Relaxed structures: Ag2CuSn

In Ag2CuSn, every Sn atom was replaced by Al or In. Each began in the structure of Ag2CuSn, and the atoms and the lattice relaxed within its symmetry.

Ag2CuSn (Pmm2), relaxed in r2SCAN (our DFT code):
{"group": "Pmm2", "cell": {"a": 4.653, "b": 5.947, "c": 5.007}, "sites": [["Ag", "1b", 0, 0.5, 0.3246], ["Ag", "1c", 0.5, 0, 0.6785], ["Ag", "2h", 0.5, 0.2484, 0.1611], ["Cu", "2g", 0, 0.2527, 0.8323], ["Sn", "1a", 0, 0, 0.3261], ["Sn", "1d", 0.5, 0.5, 0.6839]]}

Ag2CuAl (Pmm2), relaxed in r2SCAN (our DFT code):
{"group": "Pmm2", "cell": {"a": 4.459, "b": 5.549, "c": 4.908}, "sites": [["Ag", "1b", 0, 0.5, 0.3623], ["Ag", "1c", 0.5, 0, 0.6542], ["Ag", "2h", 0.5, 0.2494, 0.1537], ["Al", "1a", 0, 0, 0.3231], ["Al", "1d", 0.5, 0.5, 0.6828], ["Cu", "2g", 0, 0.2522, 0.835]]}

Ag2CuAl (Pmm2), relaxed in PBEsol (our DFT code):
{"group": "Pmm2", "cell": {"a": 4.429, "b": 5.501, "c": 4.883}, "sites": [["Ag", "1b", 0, 0.5, 0.3612], ["Ag", "1c", 0.5, 0, 0.6544], ["Ag", "2h", 0.5, 0.2492, 0.1531], ["Al", "1a", 0, 0, 0.3256], ["Al", "1d", 0.5, 0.5, 0.6802], ["Cu", "2g", 0, 0.2531, 0.8363]]}

Ag2CuIn (Pmm2), relaxed in r2SCAN (our DFT code):
{"group": "Pmm2", "cell": {"a": 4.631, "b": 5.993, "c": 4.878}, "sites": [["Ag", "1b", 0, 0.5, 0.3208], ["Ag", "1c", 0.5, 0, 0.685], ["Ag", "2h", 0.5, 0.2492, 0.1709], ["Cu", "2g", 0, 0.2522, 0.8229], ["In", "1a", 0, 0, 0.3198], ["In", "1d", 0.5, 0.5, 0.6868]]}

Ag2CuIn (Pmm2), relaxed in PBEsol (our DFT code):
{"group": "Pmm2", "cell": {"a": 4.586, "b": 5.893, "c": 4.872}, "sites": [["Ag", "1b", 0, 0.5, 0.3227], ["Ag", "1c", 0.5, 0, 0.6821], ["Ag", "2h", 0.5, 0.2492, 0.1666], ["Cu", "2g", 0, 0.2513, 0.8273], ["In", "1a", 0, 0, 0.3261], ["In", "1d", 0.5, 0.5, 0.6813]]}

Ag2CuIn (Pmm2), relaxed in PBE (VASP):
{"group": "Pmm2", "cell": {"a": 4.677, "b": 6.027, "c": 4.982}, "sites": [["Ag", "1b", 0, 0.5, 0.3235], ["Ag", "1c", 0.5, 0, 0.6818], ["Ag", "2h", 0.5, 0.249, 0.1654], ["Cu", "2g", 0, 0.253, 0.8284], ["In", "1a", 0, 0, 0.3257], ["In", "1d", 0.5, 0.5, 0.6813]]}

Ag2CuAl (Pmm2), held on the lattice of Ag2CuSn, relaxed in r2SCAN (our DFT code):
{"group": "Pmm2", "cell": {"a": 4.653, "b": 5.944, "c": 5.009}, "sites": [["Ag", "1b", 0, 0.5, 0.3663], ["Ag", "1c", 0.5, 0, 0.662], ["Ag", "2h", 0.5, 0.2489, 0.1647], ["Al", "1a", 0, 0, 0.2542], ["Al", "1d", 0.5, 0.5, 0.6968], ["Cu", "2g", 0, 0.2827, 0.8456]]}

Ag2CuAl (Pmm2), held on the lattice of Ag2CuSn, relaxed in PBEsol (our DFT code):
{"group": "Pmm2", "cell": {"a": 4.615, "b": 5.851, "c": 4.982}, "sites": [["Ag", "1b", 0, 0.5, 0.3584], ["Ag", "1c", 0.5, 0, 0.6598], ["Ag", "2h", 0.5, 0.2489, 0.1583], ["Al", "1a", 0, 0, 0.3067], ["Al", "1d", 0.5, 0.5, 0.6885], ["Cu", "2g", 0, 0.262, 0.835]]}
